Relaxed structures from a DFT study of W on Li's site in LiNbO3 (R3c)

They can include metastable forms and reference structures, such as a clean host or a free molecule. Learned potentials proposed many of the starting structures, and made any amorphous part.

A periodic cell (Li37Nb38O114W, charge +3), relaxed in r2SCAN:
190
Lattice="7.7065 10.3818 4.6279 12.8441 -1.4831 -4.6279 -5.1376 11.8649 -4.6279" pbc="T T T"
W 7.849 10.516 -9.077
O 8.359 9.071 -7.835
O 6.192 10.521 -7.767
O 8.499 11.706 -7.59
Li 5.11 8.898 -6.976
Li 10.261 8.866 -6.936
Li 7.68 13.391 -6.904
Nb 10.273 14.746 -6.279
Nb 10.279 5.921 -6.235
Nb 2.546 10.311 -6.24
Nb 7.64 10.395 -6.092
O 12.147 2.976 -5.376
O 9.268 4.562 -5.385
O 6.808 5.726 -5.391
O 11.947 5.735 -5.375
O 4.435 7.443 -5.377
O 9.573 7.477 -5.397
O 1.57 8.974 -5.36
O 6.682 8.952 -5.384
O 11.817 9.002 -5.384
O -0.872 10.183 -5.387
O 4.245 10.17 -5.396
O 9.347 10.207 -5.361
O 1.886 11.888 -5.363
O 12.156 11.899 -5.376
O 9.242 13.44 -5.361
O 4.13 13.452 -5.375
O 6.801 14.62 -5.375
O 11.957 14.595 -5.387
O 9.64 16.347 -5.385
O 11.92 17.924 -5.351
O 6.921 11.9 -5.277
Li 10.272 2.979 -4.662
Li 0 11.836 -4.65
Li 12.792 16.25 -4.676
Li 7.743 16.284 -4.661
Li 2.549 7.394 -4.617
Li 7.701 7.379 -4.626
Li 12.835 7.403 -4.632
Li 5.068 11.845 -4.587
Li 10.267 11.853 -4.63
Nb 15.368 17.642 -4.053
Nb 10.123 0.06 -3.972
Nb -2.583 13.274 -4.035
Nb 2.533 13.295 -3.955
Nb 10.264 17.753 -3.957
Nb 7.705 4.429 -3.931
Nb 12.84 4.43 -3.924
Nb -0.017 8.878 -3.92
Nb 5.106 8.87 -3.915
Nb 10.273 8.865 -3.926
Nb 12.829 13.343 -3.946
Nb 7.693 13.351 -3.895
O 5.809 1.523 -3.063
O 10.963 1.511 -3.07
O 3.549 3.07 -3.06
O 8.696 3.055 -3.073
O 6.023 4.249 -3.071
O 11.153 4.242 -3.071
O 3.256 5.97 -3.062
O 8.383 5.971 -3.069
O 13.523 5.965 -3.063
O 6.114 7.514 -3.062
O 11.262 7.51 -3.059
O -1.703 8.697 -3.07
O 3.434 8.696 -3.055
O 8.585 8.702 -3.072
O 13.727 8.692 -3.064
O 0.665 10.425 -3.064
O 5.795 10.414 -3.059
O 10.946 10.421 -3.07
O 16.087 10.419 -3.075
O -1.644 11.937 -3.08
O 3.547 11.973 -3.061
O 13.846 11.964 -3.055
O 0.865 13.145 -3.071
O 11.172 13.154 -3.059
O -1.951 14.881 -3.081
O 3.239 14.87 -3.055
O 13.536 14.878 -3.085
O 0.99 16.428 -3.058
O 6.128 16.404 -3.056
O 11.292 16.414 -3.077
O 16.379 16.45 -3.058
O 3.474 17.597 -3.07
O 8.609 17.586 -3.061
O 13.748 17.639 -3.063
O 10.939 19.335 -3.081
O 8.567 -0.157 -3.027
O 13.813 3.07 -3.045
O 0.984 7.526 -3.048
O 8.688 11.979 -3.048
O 6.015 13.17 -3.026
O 16.311 13.152 -3.05
O 8.392 14.886 -3.047
Li 10.271 5.91 -2.351
Li -0.059 14.809 -2.367
Li 10.272 14.819 -2.362
Li 7.662 1.496 -2.282
Li 5.151 5.917 -2.306
Li 15.397 5.888 -2.318
Li -0.014 6 -2.33
Li 12.822 10.349 -2.334
Li 2.553 10.362 -2.32
Li 7.694 10.364 -2.317
Li 5.14 14.794 -2.308
Li 15.409 14.796 -2.295
Li 7.759 19.218 -2.345
Nb 0.107 3.128 -1.807
Nb 5.234 20.582 -1.76
Nb 17.955 7.404 -1.676
Nb 15.365 11.841 -1.66
Nb 2.59 16.22 -1.679
Nb 12.863 16.336 -1.652
Nb 10.275 2.915 -1.642
Nb 5.133 2.96 -1.619
Nb 2.559 7.386 -1.605
Nb 7.703 7.398 -1.626
Nb 12.846 7.387 -1.62
Nb -0.031 11.842 -1.629
Nb 5.131 11.845 -1.614
Nb 10.28 11.841 -1.625
Nb 7.705 16.296 -1.606
O 1.664 2.743 -0.791
O 6.814 2.766 -0.753
O 9.578 4.475 -0.756
O 1.56 6.014 -0.752
O 11.859 6.012 -0.76
O 9.381 7.205 -0.762
O 14.533 7.195 -0.765
O 7.02 8.946 -0.763
O 9.285 10.482 -0.762
O 17.134 11.645 -0.779
O 6.809 11.662 -0.764
O 11.961 11.656 -0.754
O 11.872 14.926 -0.756
O 7.018 17.846 -0.753
O 1.872 17.885 -0.787
O 4.162 19.384 -0.754
O 4.159 1.589 -0.737
O 4.456 4.497 -0.742
O 6.704 6.043 -0.749
O 4.236 7.228 -0.731
O 1.876 8.923 -0.729
O 12.171 8.929 -0.746
O 17.333 8.958 -0.745
O 19.731 10.344 -0.7
O 4.123 10.484 -0.748
O 14.444 10.472 -0.739
O 1.643 11.656 -0.742
O 4.449 13.391 -0.733
O 9.601 13.39 -0.747
O 14.744 13.371 -0.75
O 1.589 14.937 -0.74
O 6.716 14.934 -0.725
O 4.229 16.125 -0.735
O 9.389 16.125 -0.75
O 1.777 20.769 -0.742
Li 10.266 8.871 -0.089
Li 7.714 13.301 -0.118
Li 2.577 4.411 0.025
Li 7.672 4.431 -0.044
Li 15.385 8.821 -0.02
Li 5.144 8.897 -0.043
Li 2.567 13.315 -0.02
Li 12.876 13.3 -0.011
Li 5.168 17.762 0
Nb 10.258 5.824 0.627
Nb 10.391 14.831 0.611
Nb 5.128 5.925 0.699
Nb 7.716 10.349 0.677
Nb 2.545 10.368 0.676
Nb 12.852 10.361 0.689
Nb 5.132 14.806 0.698
O 10.993 7.423 1.516
O 8.707 8.975 1.522
O 6.033 10.203 1.549
O 8.387 11.916 1.535
O 8.606 14.697 1.541
O 3.465 5.738 1.573
O 5.84 7.472 1.585
O 3.569 9.019 1.604
O 13.841 8.995 1.571
O 11.172 10.178 1.567
O 6.12 13.427 1.603
O 5.8 16.362 1.568
Li 7.731 7.383 2.19
Li 5.098 11.835 2.217
Li 10.284 11.822 2.219
O 9.513 10.351 3.748

A periodic cell (Li37Nb38O114W, charge +1), relaxed in r2SCAN:
190
Lattice="7.7065 10.3818 4.6279 12.8441 -1.4831 -4.6279 -5.1376 11.8649 -4.6279" pbc="T T T"
W 7.696 10.571 -8.973
O 8.427 9.032 -7.781
O 6.157 10.369 -7.545
O 8.439 11.751 -7.546
Li 5.107 8.837 -6.916
Li 10.287 8.875 -6.935
Li 7.7 13.419 -6.85
Nb 2.65 10.405 -6.278
Nb 10.301 14.741 -6.264
Nb 10.324 5.942 -6.229
Nb 7.644 10.351 -6.053
O 12.159 3.043 -5.381
O 9.309 4.584 -5.368
O 6.835 5.735 -5.367
O 11.987 5.772 -5.363
O 4.468 7.447 -5.353
O 9.602 7.482 -5.377
O 1.573 9.044 -5.374
O 11.85 9.013 -5.374
O -0.9 10.231 -5.36
O 1.92 11.929 -5.367
O 12.167 11.922 -5.372
O 4.16 13.464 -5.356
O 6.823 14.617 -5.358
O 11.977 14.622 -5.377
O 9.644 16.357 -5.384
O 11.926 17.921 -5.352
O 6.747 8.907 -5.263
O 4.277 10.155 -5.329
O 9.391 10.198 -5.349
O 9.255 13.451 -5.335
O 6.953 11.868 -5.218
Li 7.752 16.291 -4.651
Li 10.287 2.974 -4.629
Li 2.566 7.45 -4.641
Li 7.745 7.355 -4.577
Li 12.86 7.426 -4.612
Li 0.018 11.873 -4.638
Li 5.092 11.85 -4.572
Li 10.282 11.86 -4.624
Li 12.84 16.276 -4.639
Nb 10.417 -0.015 -4
Nb -2.659 13.254 -4.025
Nb 15.428 17.711 -3.979
Nb 7.725 4.432 -3.92
Nb 12.861 4.452 -3.908
Nb 0.045 8.906 -3.947
Nb 5.135 8.864 -3.873
Nb 10.291 8.885 -3.91
Nb 2.556 13.332 -3.936
Nb 12.859 13.337 -3.919
Nb 7.713 13.356 -3.877
Nb 10.278 17.752 -3.944
O 11.023 1.52 -3.06
O 8.73 3.064 -3.059
O 11.178 4.27 -3.052
O 8.403 5.982 -3.052
O -1.658 8.705 -3.074
O 10.975 10.433 -3.051
O 16.116 10.441 -3.051
O 0.681 10.459 -3.055
O -1.651 11.971 -3.063
O 13.856 11.981 -3.052
O 0.88 13.167 -3.063
O 11.18 13.167 -3.053
O -1.984 14.891 -3.063
O 13.556 14.886 -3.061
O 11.306 16.414 -3.059
O 3.488 17.606 -3.064
O 8.61 17.6 -3.06
O 8.672 -0.262 -3.036
O 5.83 1.535 -3.039
O 3.574 3.091 -3.049
O 13.814 3.093 -3.027
O 6.054 4.259 -3.045
O 3.281 5.982 -3.039
O 13.552 5.993 -3.048
O 1.016 7.546 -3.045
O 6.122 7.494 -3.002
O 11.29 7.527 -3.048
O 3.45 8.704 -3.026
O 8.612 8.706 -3.041
O 13.749 8.721 -3.046
O 5.814 10.413 -3.012
O 3.567 11.99 -3.046
O 8.707 11.983 -3.03
O 6.028 13.186 -3.006
O 16.32 13.175 -3.037
O 3.249 14.893 -3.034
O 8.412 14.894 -3.028
O 0.998 16.441 -3.031
O 6.15 16.422 -3.05
O 16.406 16.447 -3.04
O 13.772 17.621 -3.046
O 10.967 19.286 -3.042
Li 7.754 1.431 -2.351
Li -0.06 14.817 -2.358
Li 5.167 5.905 -2.277
Li 10.289 5.928 -2.322
Li 15.417 5.896 -2.298
Li 0.012 6.006 -2.328
Li 2.567 10.382 -2.311
Li 7.717 10.371 -2.291
Li 12.862 10.383 -2.307
Li 5.146 14.831 -2.302
Li 10.294 14.827 -2.335
Li 15.427 14.809 -2.275
Li 7.774 19.272 -2.313
Nb 0.101 3.138 -1.757
Nb 17.966 7.405 -1.667
Nb 5.192 20.69 -1.697
Nb 5.148 2.948 -1.594
Nb 10.289 2.935 -1.625
Nb 2.578 7.407 -1.589
Nb 7.717 7.403 -1.598
Nb 12.876 7.409 -1.603
Nb -0.018 11.861 -1.624
Nb 5.141 11.872 -1.6
Nb 10.304 11.862 -1.611
Nb 15.449 11.856 -1.596
Nb 2.585 16.282 -1.64
Nb 7.727 16.32 -1.602
Nb 12.882 16.325 -1.63
O 1.692 2.81 -0.788
O 17.368 8.977 -0.769
O 9.302 10.496 -0.752
O 1.9 17.918 -0.763
O 7.037 17.87 -0.752
O 4.143 19.396 -0.773
O 4.144 1.607 -0.714
O 6.829 2.792 -0.724
O 4.483 4.509 -0.728
O 9.617 4.488 -0.738
O 1.589 6.027 -0.737
O 6.735 6.044 -0.711
O 11.882 6.039 -0.737
O 4.258 7.244 -0.708
O 9.407 7.216 -0.742
O 14.559 7.231 -0.742
O 1.898 8.943 -0.712
O 12.18 8.948 -0.735
O 7.042 8.955 -0.747
O 4.139 10.506 -0.725
O 14.445 10.494 -0.731
O 1.658 11.677 -0.727
O 6.82 11.684 -0.744
O 11.978 11.685 -0.738
O 17.113 11.689 -0.718
O 4.452 13.413 -0.719
O 9.619 13.41 -0.744
O 14.752 13.403 -0.736
O 11.883 14.934 -0.741
O 1.606 14.963 -0.723
O 6.723 14.963 -0.729
O 4.247 16.156 -0.729
O 9.411 16.151 -0.741
O 1.726 20.812 -0.644
Li 7.728 13.339 -0.072
Li 2.602 4.418 0.043
Li 7.72 4.445 -0.005
Li 5.167 8.917 -0.019
Li 10.287 8.89 -0.041
Li 15.479 8.901 0.033
Li 2.571 13.344 0.017
Li 12.889 13.324 0.009
Li 5.189 17.805 0
Nb 10.38 14.849 0.645
Nb 5.144 5.934 0.71
Nb 10.295 5.887 0.67
Nb 2.567 10.4 0.695
Nb 7.74 10.388 0.691
Nb 12.877 10.369 0.699
Nb 5.138 14.841 0.7
O 8.71 8.991 1.53
O 8.423 11.948 1.518
O 8.614 14.704 1.521
O 3.482 5.749 1.582
O 5.868 7.48 1.604
O 10.987 7.458 1.566
O 3.578 9.031 1.611
O 13.859 9.017 1.577
O 6.058 10.203 1.554
O 11.184 10.196 1.566
O 6.142 13.475 1.577
O 5.827 16.384 1.574
Li 7.769 7.386 2.225
Li 10.289 11.852 2.25
Li 5.163 11.864 2.258
O 9.467 10.419 3.745
O 6.865 11.941 3.762

A periodic cell (Li37Nb38O114W, charge -1), relaxed in r2SCAN:
190
Lattice="7.7065 10.3818 4.6279 12.8441 -1.4831 -4.6279 -5.1376 11.8649 -4.6279" pbc="T T T"
W 7.725 10.39 -8.901
O 8.622 9.038 -7.541
O 6.105 10.291 -7.541
O 8.444 11.843 -7.541
Li 5.079 8.824 -6.884
Li 10.403 8.883 -6.881
Li 7.687 13.463 -6.881
Nb 10.218 5.979 -6.289
Nb 2.656 10.434 -6.29
Nb 10.295 14.756 -6.29
Nb 7.723 10.39 -6.121
O 12.156 3.01 -5.373
O 9.289 4.583 -5.379
O 11.96 5.742 -5.405
O 6.84 5.759 -5.373
O 4.488 7.476 -5.374
O 1.58 9.043 -5.407
O 11.865 9.046 -5.373
O -0.884 10.241 -5.375
O 1.911 11.936 -5.379
O 12.175 11.941 -5.373
O 4.154 13.469 -5.372
O 6.816 14.651 -5.374
O 11.969 14.651 -5.38
O 9.63 16.385 -5.407
O 11.901 17.918 -5.374
O 9.633 7.506 -5.324
O 4.271 10.177 -5.327
O 9.265 13.487 -5.325
O 6.774 8.978 -5.247
O 9.421 10.274 -5.246
O 6.976 11.921 -5.248
Li 12.819 7.405 -4.663
Li 2.59 7.468 -4.664
Li 7.76 16.296 -4.664
Li 10.275 2.966 -4.638
Li 7.749 7.397 -4.598
Li 0.016 11.89 -4.64
Li 5.117 11.864 -4.599
Li 10.302 11.909 -4.598
Li 12.878 16.314 -4.641
Nb 10.47 -0.073 -4.012
Nb 12.827 4.496 -3.962
Nb 0.066 8.914 -3.963
Nb -2.712 13.242 -4.011
Nb 10.273 17.758 -3.964
Nb 15.411 18.001 -4.011
Nb 7.722 4.445 -3.934
Nb 5.176 8.891 -3.902
Nb 10.291 8.934 -3.9
Nb 7.698 13.343 -3.901
Nb 2.574 13.362 -3.936
Nb 12.87 13.362 -3.935
O 8.668 -0.274 -3.056
O 10.992 1.497 -3.057
O 3.584 3.099 -3.066
O 8.718 3.072 -3.067
O 13.814 3.145 -3.051
O 6.054 4.271 -3.056
O 11.163 4.27 -3.065
O 3.291 5.991 -3.051
O 8.408 5.993 -3.058
O 13.529 6.023 -3.073
O 1.038 7.543 -3.074
O -1.597 8.738 -3.053
O 0.702 10.469 -3.066
O 16.108 10.45 -3.067
O -1.614 12.003 -3.059
O 3.572 11.995 -3.058
O 13.856 12.004 -3.057
O 0.888 13.187 -3.068
O 11.188 13.184 -3.058
O -1.984 14.904 -3.056
O 3.258 14.895 -3.058
O 13.562 14.912 -3.069
O 6.13 16.428 -3.051
O 11.303 16.431 -3.067
O 16.485 16.54 -3.055
O 3.478 17.622 -3.068
O 8.601 17.603 -3.074
O 13.789 17.671 -3.06
O 10.953 19.288 -3.053
O 5.843 1.54 -3.04
O 6.138 7.505 -3.015
O 11.296 7.554 -3.042
O 3.479 8.712 -3.045
O 8.63 8.727 -3.016
O 13.749 8.75 -3.05
O 5.828 10.435 -3.018
O 11.013 10.46 -3.014
O 8.71 12.008 -3.017
O 6.017 13.206 -3.015
O 16.327 13.186 -3.041
O 8.392 14.906 -3.046
O 1 16.445 -3.041
Li 7.77 1.426 -2.378
Li -0.058 14.832 -2.368
Li 15.461 14.909 -2.368
Li 5.164 5.911 -2.299
Li 10.292 5.943 -2.344
Li 15.375 5.884 -2.319
Li -0.005 6.016 -2.319
Li 2.587 10.387 -2.345
Li 7.722 10.39 -2.295
Li 12.881 10.412 -2.299
Li 5.123 14.845 -2.3
Li 10.288 14.84 -2.345
Li 7.8 19.269 -2.319
Nb 0.066 3.063 -1.711
Nb 17.898 7.42 -1.712
Nb 5.207 20.685 -1.712
Nb 5.14 2.941 -1.599
Nb 10.29 2.94 -1.645
Nb 2.585 7.421 -1.616
Nb 7.717 7.404 -1.608
Nb 12.862 7.423 -1.616
Nb -0.013 11.891 -1.646
Nb 5.14 11.885 -1.61
Nb 10.311 11.878 -1.609
Nb 15.466 11.876 -1.601
Nb 7.723 16.323 -1.616
Nb 12.891 16.338 -1.647
Nb 2.565 16.352 -1.601
O 1.713 2.784 -0.799
O 1.595 6.047 -0.754
O 14.549 7.254 -0.757
O 7.04 8.959 -0.756
O 17.316 8.987 -0.799
O 9.303 10.513 -0.757
O 6.826 11.696 -0.757
O 7.027 17.869 -0.757
O 4.143 19.398 -0.799
O 4.138 1.607 -0.731
O 6.823 2.802 -0.729
O 4.474 4.513 -0.742
O 9.609 4.496 -0.748
O 6.743 6.04 -0.723
O 11.881 6.048 -0.744
O 4.266 7.248 -0.739
O 9.408 7.227 -0.748
O 1.886 8.959 -0.743
O 12.174 8.966 -0.737
O 4.142 10.511 -0.748
O 14.439 10.514 -0.742
O 1.674 11.702 -0.748
O 11.98 11.717 -0.723
O 17.122 11.676 -0.731
O 4.447 13.413 -0.724
O 9.62 13.431 -0.748
O 14.746 13.404 -0.73
O 1.601 14.966 -0.731
O 6.731 14.955 -0.738
O 11.884 14.974 -0.747
O 4.259 16.144 -0.743
O 9.404 16.161 -0.745
O 1.911 17.888 -0.733
Li 5.157 8.919 -0.052
Li 10.279 8.902 -0.053
Li 7.733 13.346 -0.053
Li 2.583 4.411 0.032
Li 7.715 4.438 0.01
Li 15.472 8.927 0.031
Li 2.572 13.372 0.008
Li 12.882 13.359 0.011
Li 5.116 17.831 0.033
Nb 5.139 5.93 0.691
Nb 10.281 5.886 0.661
Nb 2.544 10.425 0.661
Nb 7.724 10.39 0.684
Nb 12.877 10.382 0.691
Nb 5.152 14.856 0.691
Nb 10.343 14.857 0.661
O 10.995 7.46 1.546
O 3.55 9.022 1.548
O 8.713 9.004 1.515
O 6.029 10.227 1.516
O 8.43 11.94 1.516
O 8.625 14.689 1.549
O 3.478 5.768 1.565
O 5.842 7.486 1.562
O 13.849 9.025 1.565
O 11.18 10.215 1.564
O 6.148 13.471 1.565
O 5.842 16.377 1.564
Li 7.723 7.424 2.256
Li 5.154 11.872 2.254
Li 10.292 11.873 2.258
O 6.829 8.891 3.798
O 9.469 10.365 3.797
O 6.874 11.915 3.799

A periodic cell (Li37Nb38O114W, charge +5), relaxed in r2SCAN:
190
Lattice="7.7065 10.3818 4.6279 12.8441 -1.4831 -4.6279 -5.1376 11.8649 -4.6279" pbc="T T T"
W 7.706 10.381 -9.215
O 8.315 9.026 -7.846
O 6.227 10.53 -7.846
O 8.574 11.587 -7.846
Li 5.123 8.913 -6.984
Li 10.267 8.879 -6.985
Li 7.725 13.351 -6.982
Nb 10.304 5.935 -6.238
Nb 2.556 10.352 -6.238
Nb 7.705 10.38 -6.159
Nb 10.255 14.855 -6.238
O 12.159 2.984 -5.378
O 9.275 4.574 -5.376
O 6.812 5.744 -5.39
O 11.958 5.741 -5.369
O 4.456 7.481 -5.397
O 9.583 7.487 -5.415
O 1.56 9.018 -5.369
O 6.72 8.995 -5.403
O 11.842 9.017 -5.397
O -0.927 10.223 -5.378
O 4.26 10.202 -5.415
O 9.398 10.221 -5.404
O 1.892 11.926 -5.376
O 6.998 11.927 -5.404
O 12.168 11.926 -5.39
O 4.136 13.473 -5.39
O 9.272 13.454 -5.415
O 6.818 14.645 -5.398
O 11.949 14.644 -5.376
O 9.598 16.385 -5.369
O 11.884 17.936 -5.378
Li 10.286 3.006 -4.687
Li 0.028 11.833 -4.687
Li 12.8 16.303 -4.687
Li 2.559 7.426 -4.638
Li 7.71 7.401 -4.632
Li 12.836 7.402 -4.638
Li 5.122 11.866 -4.632
Li 10.282 11.875 -4.632
Li 7.719 16.314 -4.638
Nb 10.096 0.111 -4.022
Nb 7.742 4.448 -3.954
Nb 2.549 13.314 -3.954
Nb -2.384 13.445 -4.022
Nb 12.823 13.379 -3.954
Nb 15.403 17.586 -4.022
Nb 12.854 4.435 -3.932
Nb -0.019 8.894 -3.931
Nb 5.118 8.895 -3.934
Nb 10.284 8.883 -3.935
Nb 7.712 13.363 -3.934
Nb 10.278 17.813 -3.932
O 5.796 1.535 -3.068
O 10.981 1.511 -3.088
O 3.55 3.097 -3.078
O 8.7 3.065 -3.088
O 13.874 3.066 -3.084
O 11.167 4.243 -3.083
O 6.021 4.264 -3.068
O 3.257 6 -3.074
O 8.389 5.977 -3.067
O 13.515 5.974 -3.063
O 6.131 7.543 -3.079
O 11.273 7.526 -3.071
O 0.983 7.553 -3.062
O -1.715 8.697 -3.084
O 3.448 8.719 -3.07
O 8.599 8.713 -3.083
O 13.723 8.72 -3.073
O 5.813 10.441 -3.083
O 10.949 10.437 -3.079
O 16.091 10.425 -3.078
O 0.659 10.452 -3.084
O -1.614 11.98 -3.088
O 3.55 11.99 -3.067
O 8.703 11.99 -3.083
O 13.845 11.981 -3.069
O 0.872 13.178 -3.088
O 6.034 13.163 -3.079
O 11.176 13.176 -3.067
O 16.32 13.152 -3.068
O 3.25 14.898 -3.069
O 8.393 14.899 -3.071
O 13.543 14.9 -3.088
O 6.135 16.423 -3.074
O 11.289 16.448 -3.083
O 0.999 16.457 -3.068
O 3.474 17.622 -3.078
O 8.616 17.617 -3.062
O 13.749 17.652 -3.087
O 10.956 19.381 -3.084
O 8.564 -0.131 -3.048
O -1.828 14.894 -3.048
O 16.38 16.381 -3.048
Li 10.285 5.926 -2.373
Li 2.557 10.374 -2.372
Li 10.273 14.842 -2.372
Li 7.658 1.509 -2.291
Li 15.339 5.893 -2.342
Li 0.001 6.014 -2.341
Li 5.153 5.97 -2.326
Li 7.705 10.381 -2.347
Li 12.801 10.376 -2.326
Li 5.162 14.797 -2.326
Li 15.411 14.776 -2.291
Li 0.046 14.857 -2.29
Li 7.775 19.236 -2.342
Nb 0.124 3.146 -1.812
Nb 17.761 7.432 -1.813
Nb 5.231 20.563 -1.812
Nb 10.299 2.914 -1.661
Nb 5.172 3.04 -1.686
Nb -0.058 11.867 -1.661
Nb 15.33 11.857 -1.686
Nb 2.614 16.245 -1.686
Nb 12.874 16.36 -1.66
Nb 2.565 7.418 -1.621
Nb 7.707 7.419 -1.634
Nb 12.84 7.41 -1.621
Nb 5.14 11.859 -1.635
Nb 10.269 11.863 -1.635
Nb 7.71 16.313 -1.621
O 4.106 1.573 -0.802
O 1.664 2.761 -0.752
O 6.791 2.782 -0.761
O 9.577 4.481 -0.769
O 1.556 6.05 -0.77
O 11.853 6.036 -0.763
O 6.695 6.065 -0.756
O 9.383 7.223 -0.758
O 14.531 7.221 -0.77
O 1.869 8.961 -0.762
O 7.025 8.961 -0.768
O 17.324 8.96 -0.752
O 4.132 10.507 -0.757
O 9.275 10.502 -0.769
O 1.661 11.71 -0.769
O 6.816 11.681 -0.769
O 11.948 11.664 -0.756
O 17.133 11.668 -0.803
O 4.474 13.414 -0.756
O 9.601 13.413 -0.757
O 14.744 13.389 -0.761
O 1.581 14.973 -0.761
O 11.878 14.952 -0.769
O 9.393 16.146 -0.763
O 1.877 17.901 -0.802
O 7.029 17.872 -0.77
O 4.126 19.423 -0.751
O 4.444 4.5 -0.739
O 4.234 7.243 -0.737
O 12.159 8.944 -0.737
O 14.429 10.497 -0.739
O 6.723 14.957 -0.737
O 4.243 16.146 -0.739
Li 5.148 8.918 -0.129
Li 10.25 8.897 -0.13
Li 7.717 13.327 -0.13
Li 7.663 4.448 -0.049
Li 2.56 4.513 -0.015
Li 15.359 8.859 -0.015
Li 12.864 13.312 -0.049
Li 2.587 13.383 -0.049
Li 5.195 17.771 -0.015
Nb 10.241 5.804 0.59
Nb 2.473 10.472 0.59
Nb 10.399 14.865 0.59
Nb 5.139 5.944 0.693
Nb 7.705 10.381 0.658
Nb 12.83 10.377 0.692
Nb 5.145 14.821 0.692
O 10.997 7.419 1.545
O 3.495 9.012 1.545
O 8.697 9.01 1.54
O 6.022 10.208 1.54
O 8.396 11.925 1.54
O 8.623 14.712 1.545
O 3.464 5.752 1.571
O 5.831 7.496 1.594
O 13.835 9.023 1.571
O 11.141 10.201 1.595
O 6.143 13.446 1.594
O 5.817 16.369 1.571
Li 7.708 7.388 2.168
Li 5.111 11.875 2.17
Li 10.296 11.88 2.171
O 6.88 8.941 3.866
O 9.365 10.387 3.867
O 6.871 11.815 3.866
